TiV3Co4Ge4 (Pm)

TiV3Co4Ge4 was modelled from VCoGe (Pnma) by replacing 25% of the V by W in an ordered pattern, then replacing W by Ti.

Method
The geometry is from r2SCAN (our DFT code, 500 eV cutoff) under symmetry constraints. Values from the hybrid HSE06 (our DFT code) and PBEsol (our DFT code) follow a separate relaxation.

Computing times, on virtual CPUs of a shared AMD EPYC server
Method | k-points | One run
r2SCAN (our DFT code) | 6×9×5 | 3.8 min on 1 CPU
PBEsol (our DFT code) | 6×9×5 | 2.5 min on 1 CPU
r2SCAN (our DFT code, second run) | 6×9×5 | 3 min on 1 CPU
HSE06 (our DFT code) | 6×9×5 | 3.2 min on 8 CPUs
One run is the wall time to compute the 12-atom cell from scratch, at fixed geometry with those k-points, plus any analysis of its bands, orbitals and charges, which differs between methods.

The properties listed below are for a state with no moment on Co. HSE06 tends to make a metal's bands too wide and its moments too large, so a GGA is often nearer to measurement. The density of states is a broadened average over interpolated bands, and can be 20% or more from the value at the Fermi level itself.

Structure
The crystal is monoclinic (Pm). Its primitive cell in POSCAR format:
TiV3Co4Ge4
1.0
6.059 0 0.0219
0 3.669 0
0.0255 0 6.9146
Ti V Co Ge
1 3 4 4
Direct
0.5248 0.25 0.6939
0.4742 0.75 0.3067
0.9774 0.75 0.1901
0.0259 0.25 0.8123
0.6375 0.25 0.062
0.363 0.75 0.9374
0.8597 0.75 0.5599
0.1358 0.25 0.4391
0.7583 0.25 0.3775
0.2369 0.75 0.6165
0.7497 0.75 0.8857
0.2567 0.25 0.119

Stability
At 0 K, the machine-learned potential MACE-MPA-0 finds no imaginary vibration in a supercell of 24 atoms.

Properties
Formation energy (eV/atom): r2SCAN gives −0.329, HSE06 gives −0.223, PBEsol gives −0.458
Volume per atom (Å³): r2SCAN gives 12.81, HSE06 gives 12.61, PBEsol gives 12.65
Density of states within 0.4 eV of E_F (states/eV per atom): r2SCAN gives 0.76, HSE06 gives 0.38, PBEsol gives 0.86

It has no band gap in r2SCAN, and the states at the Fermi level are mainly Co d and V d. It has none in HSE06 either. N12 in the program VASP disagrees on the formation energy, giving −0.586 eV/atom.